Hexagonal Y3CuAg2Al3 from first principles

Y3CuAg2Al3 was modelled from YAgAl (P-62m) by replacing 33.3% of the Ag by Cu in an ordered pattern.

We optimised the atoms and lattice with plane-wave r2SCAN in VASP, keeping the symmetry. We then ran vdW-DF3-opt1 (Quantum ESPRESSO) on the result. For comparison we relaxed it with PBEsol (VASP) and the machine-learned potential PET-MAD-S 1.6.

Computing times, on virtual CPUs of a shared Intel Xeon server
Method | k-points | One run
r2SCAN (VASP) | 5×5×8 | not given
r2SCAN (GPAW) | 5×5×8 | 6.4 min on 8 CPUs
PBEsol (VASP) | 5×5×8 | not given
vdW-DF3-opt1 (Quantum ESPRESSO) | 5×5×8 | not given
PET-MAD-S 1.6 | n/a | under 1 s on 1 CPU
One run is the wall time to compute the 9-atom cell from scratch, at fixed geometry with those k-points, plus any analysis of its bands, orbitals and charges, which differs between methods.

vdW-DF3-opt1 is a nonlocal van der Waals functional of the third generation, whose exchange and kernel were fitted together to molecular dimers. The density of states is a broadened average over interpolated bands, and can be 20% or more from the value at the Fermi level itself.

The crystal is hexagonal (P-62m). Its primitive cell in fractional coordinates:
a, b, c = 7.241, 7.241, 4.066 Å; α, β, γ = 90°, 90°, 120°
Al 0 0.225 0.5
Al 0.225 0 0.5
Al 0.775 0.775 0.5
Y 0 0.5973 0
Y 0.5973 0 0
Y 0.4027 0.4027 0
Cu 0 0 0
Ag 0.6667 0.3333 0.5
Ag 0.3333 0.6667 0.5

Formation energy (eV/atom): r2SCAN gives −0.494, PBEsol gives −0.474, PET-MAD-S 1.6 gives −0.490
Volume per atom (Å³): r2SCAN gives 20.52, PBEsol gives 19.97, PET-MAD-S 1.6 gives 20.71
Bulk modulus (GPa): PET-MAD-S 1.6 gives 76
Density of states within 0.4 eV of E_F (states/eV per atom): r2SCAN gives 0.50, PBEsol gives 0.56, vdW-DF3-opt1 gives 0.56

It has no band gap in r2SCAN.

At 0 K, PET-MAD-S 1.6 finds no imaginary vibration in a supercell of 18 atoms. Its r2SCAN energy of mixing from YAgAl and YCuAl in the P-62m structure is −19 meV/atom.